Computed properties of Mg3InSn4 (Pmmm)

Mg3InSn4 was derived from Mg3GaSn4 (Pmmm) by replacing Ga by In.

VASP relaxed the cell in r2SCAN, with PBE PAW potentials (Mg, In_d, Sn_d), a 450 eV cutoff, Gaussian smearing of 0.1 eV. A copy was also relaxed with PBEsol (VASP), the machine-learned potential PET-MAD-S 1.6 and BEEF-vdW (VASP).

Computing times, on virtual CPUs of a shared AMD EPYC server
Method | k-points | One run
r2SCAN (VASP) | 8×8×4 | not given
r2SCAN (GPAW) | 8×8×4 | 5.3 min on 8 CPUs
PBEsol (VASP) | 8×8×4 | not given
BEEF-vdW (VASP) | 8×8×4 | not given
SCAN (VASP) | 8×8×4 | not given
PET-MAD-S 1.6 | n/a | under 1 s on 1 CPU
One run is the wall time to compute the 8-atom cell from scratch, at fixed geometry with those k-points, plus any analysis of its bands, orbitals and charges, which differs between methods.

BEEF-vdW is a GGA with nonlocal correlation for dispersion forces, fitted with surface chemistry in mind. The density of states is a broadened average over interpolated bands, and can be 20% or more from the value at the Fermi level itself.

data_Mg3InSn4
_symmetry_space_group_name_H-M 'Pmmm'
_symmetry_Int_Tables_number 47
_cell_length_a 4.33
_cell_length_b 4.543
_cell_length_c 9.854
_cell_angle_alpha 90
_cell_angle_beta 90
_cell_angle_gamma 90
loop_
_atom_site_label
_atom_site_fract_x
_atom_site_fract_y
_atom_site_fract_z
Mg1 0 0 0
Mg2 0 0.5 0.2479
In1 0 0 0.5
Sn1 0.5 0.5 0
Sn2 0.5 0.5 0.5
Sn3 0.5 0 0.2389

At 0 K, PET-MAD-S 1.6 finds no imaginary vibration in a supercell of 64 atoms.

Property | Method and value
Formation energy (eV/atom) | r2SCAN gives −0.021, PBEsol gives −0.123, PET-MAD-S 1.6 gives −0.043, BEEF-vdW gives −0.042
Volume per atom (Å³) | r2SCAN gives 24.23, PBEsol gives 23.89, PET-MAD-S 1.6 gives 23.97, BEEF-vdW gives 25.55
Bulk modulus (GPa) | PET-MAD-S 1.6 gives 45
Density of states at E_F (states/eV per atom) | r2SCAN gives 0.41, PBEsol gives 0.44, BEEF-vdW gives 0.47

It has no band gap in r2SCAN.